Relaxed structures: HfSe2

Shear strain was applied to HfSe2 between [1-100] and [11-20]. The strain is the decrease of the right angle between them, in hundredths of a radian. Only the atoms relaxed in the strained cells.

HfSe2 (P-3m1), relaxed in rev-vdW-DF2 (Quantum ESPRESSO):
{"group": "P-3m1", "cell": {"a": 3.745, "c": 6.201}, "sites": [["Hf", "1a", 0, 0, 0], ["Se", "2d", "1/3", "2/3", 0.253]]}

HfSe2 (P-3m1), relaxed in vdW-DF3-opt1 (Quantum ESPRESSO):
{"group": "P-3m1", "cell": {"a": 3.728, "c": 6.137}, "sites": [["Hf", "1a", 0, 0, 0], ["Se", "2d", "1/3", "2/3", 0.2571]]}

HfSe2 (P-3m1), +1.8% shear strain between [1-100] and [11-20], relaxed in r2SCAN+rVV10 (VASP):
{"group": "P-1", "cell": {"a": 3.72, "b": 3.749, "c": 6.209, "alpha": 90.0, "beta": 90.0, "gamma": 119.22}, "sites": [["Hf", "1a", 0, 0, 0], ["Se", "2i", 0.3334, 0.6645, 0.7494]]}

HfSe2 (P-3m1), +1.8% shear strain between [1-100] and [11-20], relaxed in rev-vdW-DF2 (Quantum ESPRESSO):
{"group": "P-1", "cell": {"a": 3.715, "b": 3.745, "c": 6.201, "alpha": 90.0, "beta": 90.0, "gamma": 119.22}, "sites": [["Hf", "1a", 0, 0, 0], ["Se", "2i", 0.3334, 0.6644, 0.747]]}

HfSe2 (P-3m1), +1.8% shear strain between [1-100] and [11-20], relaxed in vdW-DF3-opt1 (Quantum ESPRESSO):
{"group": "P-1", "cell": {"a": 3.699, "b": 3.728, "c": 6.137, "alpha": 90.0, "beta": 90.0, "gamma": 119.22}, "sites": [["Hf", "1a", 0, 0, 0], ["Se", "2i", 0.3334, 0.6642, 0.7429]]}

HfSe2 (P-3m1), +3.6% shear strain between [1-100] and [11-20], relaxed in r2SCAN+rVV10 (VASP):
{"group": "P-1", "cell": {"a": 3.691, "b": 3.749, "c": 6.209, "alpha": 90.0, "beta": 90.0, "gamma": 118.44}, "sites": [["Hf", "1a", 0, 0, 0], ["Se", "2i", 0.3336, 0.6623, 0.7493]]}

HfSe2 (P-3m1), +3.6% shear strain between [1-100] and [11-20], relaxed in rev-vdW-DF2 (Quantum ESPRESSO):
{"group": "P-1", "cell": {"a": 3.686, "b": 3.745, "c": 6.201, "alpha": 90.0, "beta": 90.0, "gamma": 118.44}, "sites": [["Hf", "1a", 0, 0, 0], ["Se", "2i", 0.3336, 0.6621, 0.747]]}

HfSe2 (P-3m1), +3.6% shear strain between [1-100] and [11-20], relaxed in vdW-DF3-opt1 (Quantum ESPRESSO):
{"group": "P-1", "cell": {"a": 3.67, "b": 3.729, "c": 6.137, "alpha": 90.0, "beta": 90.0, "gamma": 118.44}, "sites": [["Hf", "1a", 0, 0, 0], ["Se", "2i", 0.3336, 0.6619, 0.7429]]}

HfSe2 (P-3m1), +5.4% shear strain between [1-100] and [11-20], relaxed in r2SCAN+rVV10 (VASP):
{"group": "P-1", "cell": {"a": 3.661, "b": 3.75, "c": 6.209, "alpha": 90.0, "beta": 90.0, "gamma": 117.66}, "sites": [["Hf", "1a", 0, 0, 0], ["Se", "2i", 0.3339, 0.6603, 0.7493]]}

HfSe2 (P-3m1), +5.4% shear strain between [1-100] and [11-20], relaxed in rev-vdW-DF2 (Quantum ESPRESSO):
{"group": "P-1", "cell": {"a": 3.657, "b": 3.746, "c": 6.201, "alpha": 90.0, "beta": 90.0, "gamma": 117.66}, "sites": [["Hf", "1a", 0, 0, 0], ["Se", "2i", 0.3339, 0.66, 0.7469]]}

HfSe2 (P-3m1), +5.4% shear strain between [1-100] and [11-20], relaxed in vdW-DF3-opt1 (Quantum ESPRESSO):
{"group": "P-1", "cell": {"a": 3.641, "b": 3.73, "c": 6.137, "alpha": 90.0, "beta": 90.0, "gamma": 117.66}, "sites": [["Hf", "1a", 0, 0, 0], ["Se", "2i", 0.3339, 0.6596, 0.7429]]}
